Relaxed structures: Ba2PtSe

In Ba2PtSe, every Ba atom was replaced by Ca or Sr. Each began in the structure of Ba2PtSe, and the atoms and the lattice relaxed within its symmetry.

Ba2PtSe (P4/mmm), relaxed in PBEsol (VASP):
{"group": "P4/mmm", "cell": {"a": 4.542, "c": 6.412}, "sites": [["Ba", "1a", 0, 0, 0], ["Ba", "1d", 0.5, 0.5, 0.5], ["Pt", "1b", 0, 0, 0.5], ["Se", "1c", 0.5, 0.5, 0]]}

Ca2PtSe (P4/mmm), relaxed in PBEsol (VASP):
{"group": "P4/mmm", "cell": {"a": 4.112, "c": 5.829}, "sites": [["Ca", "1a", 0, 0, 0], ["Ca", "1d", 0.5, 0.5, 0.5], ["Pt", "1b", 0, 0, 0.5], ["Se", "1c", 0.5, 0.5, 0]]}

Sr2PtSe (P4/mmm), relaxed in PBEsol (VASP) (doubtful: two programs disagree under PBEsol):
{"group": "P4/mmm", "cell": {"a": 4.337, "c": 6.139}, "sites": [["Pt", "1b", 0, 0, 0.5], ["Se", "1c", 0.5, 0.5, 0], ["Sr", "1a", 0, 0, 0], ["Sr", "1d", 0.5, 0.5, 0.5]]}

Ca2PtSe (P4/mmm), held on the lattice of Ba2PtSe, relaxed in r2SCAN (VASP):
{"group": "P4/mmm", "cell": {"a": 4.617, "c": 6.521}, "sites": [["Ca", "1a", 0, 0, 0], ["Ca", "1d", 0.5, 0.5, 0.5], ["Pt", "1b", 0, 0, 0.5], ["Se", "1c", 0.5, 0.5, 0]]}

Ca2PtSe (P4/mmm), held on the lattice of Ba2PtSe, relaxed in PBEsol (VASP):
{"group": "P4/mmm", "cell": {"a": 4.542, "c": 6.412}, "sites": [["Ca", "1a", 0, 0, 0], ["Ca", "1d", 0.5, 0.5, 0.5], ["Pt", "1b", 0, 0, 0.5], ["Se", "1c", 0.5, 0.5, 0]]}
